Relaxed structures: SrRuO3

Shear strain was applied to SrRuO3 between [010] and [001]. The strain is the decrease of the right angle between them, in hundredths of a radian. Only the atoms relaxed in the strained cells.

SrRuO3 (Pnma), +1.5% shear strain between [010] and [001], spin-polarized, relaxed in PBEsol (Quantum ESPRESSO):
{"group": "P2_1/c", "cell": {"a": 5.535, "b": 5.515, "c": 9.513, "beta": 124.71}, "sites": [["O", "4e", 0.1862, 0.2163, 0.9693], ["O", "4e", 0.2536, 0.7172, 0.9702], ["O", "4e", 0.3082, 0.0059, 0.7494], ["Ru", "2b", 0.5, 0, 0], ["Ru", "2c", 0, 0, 0.5], ["Sr", "4e", 0.2452, 0.0275, 0.2491]]}

SrRuO3 (Pnma), +3% shear strain between [010] and [001], spin-polarized, relaxed in PBEsol (Quantum ESPRESSO):
{"group": "P2_1/c", "cell": {"a": 5.535, "b": 5.515, "c": 9.445, "beta": 124.14}, "sites": [["O", "4e", 0.186, 0.2161, 0.9687], ["O", "4e", 0.2538, 0.7179, 0.9705], ["O", "4e", 0.3079, 0.006, 0.7488], ["Ru", "2b", 0.5, 0, 0], ["Ru", "2c", 0, 0, 0.5], ["Sr", "4e", 0.2443, 0.0274, 0.2483]]}

SrRuO3 (Pnma), +4.5% shear strain between [010] and [001], spin-polarized, relaxed in PBEsol (Quantum ESPRESSO):
{"group": "P2_1/c", "cell": {"a": 5.536, "b": 5.515, "c": 9.378, "beta": 123.56}, "sites": [["O", "4e", 0.186, 0.2163, 0.968], ["O", "4e", 0.2533, 0.7191, 0.9706], ["O", "4e", 0.3078, 0.0062, 0.7482], ["Ru", "2b", 0.5, 0, 0], ["Ru", "2c", 0, 0, 0.5], ["Sr", "4e", 0.2433, 0.0271, 0.2474]]}
